Relaxed structures from a DFT study of interstitial F in SnO2 (P42/mnm)

They can include metastable forms and reference structures, such as a clean host or a free molecule. Learned potentials proposed many of the starting structures, and made any amorphous part.

A periodic cell (FO48Sn24, charge -1), relaxed in HSE06:
73
Lattice="9.5187 0 0 0 9.5187 0 0 0 9.6027" pbc="T T T"
Sn 0.074 0.006 0.041
O 8.057 3.306 0
Sn 4.75 4.768 -0.001
O 6.219 6.211 -0.001
Sn 4.684 9.514 0.043
F 2.382 0.014 0.785
O 8.614 0.927 1.617
Sn 2.384 2.304 1.553
Sn 7.128 2.367 1.601
O 5.689 3.838 1.599
O 0.957 3.861 1.607
O 3.803 5.654 1.606
O 8.591 5.678 1.598
Sn 7.15 7.148 1.6
Sn 2.375 7.205 1.556
O 5.665 8.588 1.617
O 4.156 1.2 1.68
O 0.615 8.324 1.676
Sn 4.797 0.03 3.22
O 1.475 1.398 3.171
O 6.315 1.423 3.248
O 3.253 3.309 3.196
O 8.078 3.312 3.194
Sn 4.733 4.745 3.186
Sn 0.026 4.77 3.186
O 1.506 6.206 3.197
O 6.2 6.204 3.194
O 3.285 8.118 3.17
O 7.968 8.091 3.246
Sn 9.483 9.487 3.219
O 3.84 0.929 4.813
O 8.629 0.928 4.828
Sn 2.359 2.368 4.776
Sn 7.184 2.397 4.81
O 0.903 3.833 4.803
O 5.691 3.827 4.783
O 3.857 5.684 4.803
O 8.587 5.689 4.782
Sn 2.402 7.149 4.777
Sn 7.095 7.12 4.809
O 0.92 8.587 4.812
O 5.65 8.587 4.829
Sn 4.749 0.02 6.427
O 1.448 1.46 6.388
O 6.213 1.476 6.397
O 3.31 3.269 6.373
O 8.071 3.31 6.419
Sn 4.777 4.715 6.391
Sn 9.501 4.803 6.39
O 1.45 6.249 6.373
O 6.208 6.207 6.419
O 8.066 8.04 6.397
O 3.312 8.057 6.389
Sn 0.011 9.496 6.426
O 3.779 0.906 8.029
O 8.584 0.871 8.003
Sn 2.347 2.415 7.982
Sn 7.15 2.351 8.015
O 5.693 3.819 8.008
O 0.957 3.936 7.953
O 3.805 5.584 7.955
O 8.585 5.696 8.007
Sn 2.41 7.102 7.983
Sn 7.128 7.165 8.015
O 0.981 8.612 8.029
O 5.691 8.643 8.006
O 1.171 1.781 9.522
O 3.577 7.745 9.527
O 6.241 1.423 9.595
O 3.309 3.282 9.583
Sn 0.011 4.746 9.601
O 1.449 6.232 9.584
O 8.039 8.093 9.595

A periodic cell (FO48Sn24, charge +2, net moment 1 μB), relaxed in DD-RSH-CAM:
73
Lattice="9.5187 0 0 0 9.5187 0 0 0 9.6027" pbc="T T T"
Sn 4.79 0.006 0.015
O 3.287 3.301 0.022
Sn 0.007 4.771 0.016
Sn 4.758 4.804 0.038
O 6.233 6.223 0.01
O 1.455 6.269 0.027
O 8.057 8.024 0.004
O 3.296 8.084 0.024
F 1.656 1.33 0.113
Sn 0.12 9.174 0.179
O 8.694 0.871 1.568
O 3.887 0.955 1.621
Sn 7.181 2.371 1.585
O 0.94 3.795 1.586
O 5.677 3.815 1.601
O 3.881 5.654 1.635
O 8.637 5.691 1.623
Sn 2.47 7.088 1.646
Sn 7.135 7.116 1.631
O 5.707 8.605 1.601
Sn 2.499 2.458 1.701
O 1.03 8.54 1.752
Sn 0.001 0.048 3.231
Sn 4.801 0 3.219
O 6.284 1.446 3.201
O 1.496 1.48 3.205
O 8.101 3.272 3.195
Sn 0.031 4.75 3.215
Sn 4.841 4.741 3.228
O 1.529 6.164 3.219
O 6.252 6.22 3.221
O 3.374 8.034 3.218
O 8.081 8.079 3.2
O 3.346 3.335 3.277
O 0.992 8.572 4.738
O 3.848 0.917 4.811
Sn 2.387 2.367 4.824
Sn 7.166 2.386 4.812
O 0.922 3.813 4.833
O 5.722 3.86 4.83
O 3.887 5.702 4.791
O 8.632 5.686 4.804
Sn 2.435 7.114 4.8
Sn 7.181 7.152 4.806
O 5.724 8.616 4.827
O 8.658 0.915 4.853
Sn 0.142 9.387 6.316
Sn 4.775 0.008 6.408
O 6.177 1.524 6.405
O 3.318 3.34 6.372
O 8.032 3.35 6.429
Sn 0.019 4.77 6.412
Sn 4.749 4.833 6.376
O 1.48 6.236 6.418
O 6.241 6.238 6.402
O 8.125 8.047 6.419
O 3.292 8.082 6.421
O 1.485 1.432 6.466
O 8.378 0.982 7.695
O 3.855 0.952 8.028
Sn 2.49 2.46 7.962
Sn 6.957 2.58 7.987
O 0.938 3.792 8.039
O 5.552 3.918 8.003
O 3.837 5.697 8.022
O 8.632 5.69 8.01
Sn 2.421 7.13 8.019
Sn 7.136 7.118 7.995
O 0.92 8.617 8.04
O 5.705 8.612 8.008
O 9.108 1.339 8.686
O 6.265 1.472 9.569
O 7.964 3.409 9.588

A periodic cell (FO48Sn24, charge +1), relaxed in DD-RSH-CAM:
73
Lattice="9.5187 0 0 0 9.5187 0 0 0 9.6027" pbc="T T T"
Sn 0.181 0.032 0.046
O 8.522 7.772 0.398
O 8.64 0.939 1.522
O 3.866 0.963 1.543
Sn 7.16 2.417 1.542
O 5.703 3.894 1.543
O 5.712 8.631 1.536
Sn 2.409 2.439 1.562
O 0.94 3.876 1.554
O 8.553 5.615 1.617
O 3.876 5.727 1.569
Sn 2.422 7.171 1.579
O 1.078 8.714 1.639
Sn 7.086 7.091 1.653
Sn 4.779 0.037 3.146
O 6.245 1.491 3.141
Sn 0.004 0.047 3.162
O 1.458 1.524 3.156
O 3.309 3.336 3.163
O 8.081 3.293 3.166
Sn 0.02 4.769 3.175
Sn 4.767 4.761 3.166
O 1.476 6.248 3.155
O 6.196 6.234 3.22
O 3.353 8.076 3.169
O 8.064 8.094 3.18
O 3.844 0.974 4.743
O 3.829 5.699 4.749
Sn 2.397 7.16 4.748
O 0.954 8.624 4.721
O 8.623 0.949 4.778
Sn 2.371 2.416 4.757
Sn 7.148 2.408 4.762
O 0.924 3.879 4.784
O 5.673 3.856 4.77
O 8.604 5.715 4.765
Sn 7.161 7.203 4.76
O 5.688 8.658 4.76
Sn 4.73 0.057 6.342
Sn 4.726 4.812 6.337
O 6.201 6.255 6.309
O 8.075 8.121 6.34
Sn 0.074 9.499 6.296
O 1.459 1.491 6.37
O 6.239 1.506 6.384
O 3.29 3.346 6.35
O 8.045 3.357 6.371
Sn 9.513 4.821 6.372
O 1.45 6.286 6.372
O 3.261 8.116 6.35
F 8.689 1.13 7.861
Sn 7.05 2.538 7.949
Sn 7.065 7.158 7.878
O 5.59 8.607 7.903
O 3.84 0.991 7.954
Sn 2.396 2.458 7.955
O 0.915 3.905 7.97
O 5.646 3.953 7.955
O 3.846 5.742 7.956
O 8.576 5.751 7.971
Sn 2.393 7.182 7.963
O 0.904 8.698 7.977
O 7.854 8.635 9.064
Sn 4.775 0.038 9.536
O 1.481 1.539 9.548
O 6.242 1.512 9.52
O 8.065 3.333 9.53
O 3.312 3.362 9.561
Sn 4.75 4.835 9.57
Sn 9.517 4.826 9.58
O 1.468 6.282 9.574
O 6.246 6.313 9.554
O 3.295 8.111 9.558

A periodic cell (FO48Sn24, net moment 1 μB), relaxed in DD-RSH-CAM:
73
Lattice="9.5187 0 0 0 9.5187 0 0 0 9.6027" pbc="T T T"
F 2.143 0.304 0.01
O 6.227 1.444 0.01
O 1.106 1.904 0.009
O 3.323 3.263 0.01
O 8.074 3.288 0.009
Sn 4.783 4.75 0.01
Sn 9.51 4.775 0.01
O 1.456 6.217 0.01
O 6.219 6.209 0.009
O 3.452 7.873 0.01
O 8.043 8.032 0.01
Sn 0.008 9.436 0.01
Sn 4.72 9.517 0.01
O 8.609 0.876 1.6
O 3.889 0.982 1.638
Sn 2.411 2.437 1.643
Sn 7.153 2.352 1.607
O 5.693 3.819 1.613
O 0.953 3.898 1.629
O 3.833 5.619 1.621
O 8.588 5.678 1.615
Sn 2.394 7.104 1.611
Sn 7.127 7.14 1.613
O 0.851 8.49 1.647
O 5.678 8.609 1.612
Sn 4.772 0.004 3.212
O 6.248 1.448 3.223
O 1.469 1.453 3.183
O 3.309 3.304 3.244
O 8.081 3.284 3.201
Sn 4.782 4.747 3.217
Sn 0.001 4.768 3.216
O 1.48 6.207 3.228
O 6.216 6.216 3.209
O 3.306 8.058 3.197
O 8.038 8.054 3.222
Sn 0 9.493 3.211
O 3.836 0.912 4.811
O 8.627 0.914 4.811
Sn 2.365 2.358 4.811
Sn 7.17 2.377 4.811
O 0.913 3.822 4.811
O 5.708 3.834 4.811
O 3.867 5.682 4.811
O 8.591 5.675 4.811
Sn 2.402 7.138 4.811
Sn 7.128 7.133 4.812
O 0.937 8.597 4.811
O 5.67 8.592 4.811
Sn 4.772 0.004 6.41
O 6.248 1.448 6.399
O 1.469 1.453 6.439
O 3.308 3.304 6.378
O 8.081 3.285 6.421
Sn 4.782 4.747 6.404
Sn 0 4.768 6.405
O 1.48 6.206 6.394
O 6.216 6.215 6.414
O 3.306 8.057 6.426
O 8.039 8.055 6.4
Sn 0 9.493 6.412
O 8.608 0.875 8.022
O 3.889 0.982 7.984
Sn 2.411 2.437 7.979
Sn 7.152 2.352 8.015
O 5.692 3.819 8.01
O 0.953 3.899 7.994
O 3.833 5.619 8.001
O 8.588 5.678 8.007
Sn 2.394 7.105 8.011
Sn 7.127 7.14 8.009
O 0.85 8.49 7.976
O 5.678 8.609 8.011

A periodic cell (FO48Sn24, charge -1), relaxed in DD-RSH-CAM:
73
Lattice="9.5187 0 0 0 9.5187 0 0 0 9.6027" pbc="T T T"
Sn 0.07 0.008 0.038
O 6.219 6.215 -0.001
Sn 4.688 9.512 0.041
F 2.383 0.015 0.785
O 8.616 0.925 1.616
Sn 2.386 2.308 1.555
Sn 7.129 2.368 1.601
O 5.684 3.838 1.599
O 0.951 3.862 1.606
O 3.81 5.652 1.606
O 8.595 5.678 1.599
Sn 7.149 7.147 1.6
Sn 2.373 7.201 1.558
O 5.662 8.59 1.617
O 4.141 1.179 1.679
O 0.63 8.345 1.675
Sn 4.798 0.028 3.22
O 1.477 1.405 3.172
O 6.31 1.429 3.245
O 3.256 3.305 3.199
O 8.074 3.309 3.196
Sn 4.735 4.746 3.186
Sn 0.025 4.768 3.186
O 1.503 6.21 3.2
O 6.204 6.207 3.196
O 3.283 8.111 3.171
O 7.972 8.085 3.243
Sn 9.482 9.488 3.219
O 3.843 0.925 4.813
O 8.628 0.926 4.825
Sn 2.363 2.37 4.778
Sn 7.179 2.394 4.809
O 0.903 3.834 4.801
O 5.687 3.831 4.786
O 3.857 5.683 4.801
O 8.591 5.685 4.785
Sn 2.397 7.147 4.779
Sn 7.101 7.122 4.808
O 0.917 8.591 4.813
O 5.652 8.59 4.827
Sn 4.751 0.016 6.425
O 1.452 1.462 6.388
O 6.215 1.476 6.399
O 3.307 3.271 6.375
O 8.066 3.306 6.415
Sn 4.775 4.72 6.392
Sn 9.503 4.798 6.392
O 1.452 6.247 6.376
O 6.212 6.211 6.415
O 8.064 8.04 6.399
O 3.307 8.054 6.389
Sn 0.009 9.501 6.424
O 3.785 0.904 8.028
O 8.588 0.874 8.001
Sn 2.349 2.416 7.981
Sn 7.149 2.353 8.014
O 5.69 3.824 8.005
O 0.95 3.931 7.956
O 3.812 5.589 7.958
O 8.587 5.692 8.005
Sn 2.409 7.101 7.983
Sn 7.129 7.164 8.015
O 0.975 8.614 8.028
O 5.687 8.641 8.004
O 1.193 1.767 9.523
O 3.556 7.759 9.528
O 6.242 1.429 9.595
O 3.308 3.28 9.583
O 8.058 3.301 9.602
Sn 0.01 4.747 9.601
Sn 4.75 4.767 9.602
O 1.451 6.234 9.584
O 8.037 8.087 9.596
